Monoclinic W2AlGaS8 from first principles

This crystal was derived from WAlO4 (C2/m) by replacing O by S, then replacing 50% of the Al by Ga in an ordered pattern.

How was it computed?
We optimised the atoms and lattice with plane-wave r2SCAN, keeping the symmetry. For comparison we relaxed it with the hybrid HSE06 and PBEsol.

Computing times, on virtual CPUs of a shared AMD EPYC server
Method | k-points | One run
r2SCAN | 5×5×5 | 1.9 min on 1 CPU
PBEsol | 5×5×5 | 65 s on 1 CPU
r2SCAN+SOC | 5×5×5 | 3.3 min on 2 CPUs
HSE12s | 5×5×5 | 3.1 min on 4 CPUs
HSE06 | 5×5×5 | 3.1 min on 4 CPUs
One run is the wall time to compute the 12-atom cell from scratch, at fixed geometry with those k-points, plus any analysis of its bands, orbitals and charges, which differs between methods.

Spin-orbit coupling is left out of the properties listed below, though the crystal holds W. The formation energy's elemental references include the S8 molecule. The density of states is a broadened average over interpolated bands, and can be 20% or more from the value at the Fermi level itself.

Where are the atoms?
{"space_group": "Cm (No. 8)", "abc_angstrom": [11.146, 6.79, 6.127], "angles": [90, 97.56, 90], "sites": [["S", "2a", 0.1059, 0, 0.8664], ["S", "2a", 0.8978, 0, 0.1431], ["S", "2a", 0.3633, 0, 0.1353], ["S", "2a", 0.6361, 0, 0.8645], ["S", "4b", 0.1314, 0.2662, 0.3429], ["S", "4b", 0.3704, 0.2403, 0.6566], ["Ga", "2a", 0.2108, 0, 0.5646], ["Al", "2a", 0.7852, 0, 0.4332], ["W", "4b", 0.4986, 0.2065, 0.9969]]}

What does the calculation predict?
Property | r2SCAN | HSE06 | PBEsol
Band gap (eV) | 0.12 | 0.55 | 0.00
Formation energy (eV/atom) | −0.697 | −0.598 | −0.626
Volume per atom (Å³) | 19.15 | 19.15 | 17.99
Bulk modulus (GPa) | n/a | n/a | 63
Density of states within 0.4 eV of E_F (states/eV per atom) | n/a | n/a | 0.19

What is known of its stability?
At 0 K, r2SCAN finds no imaginary vibration at the zone centre.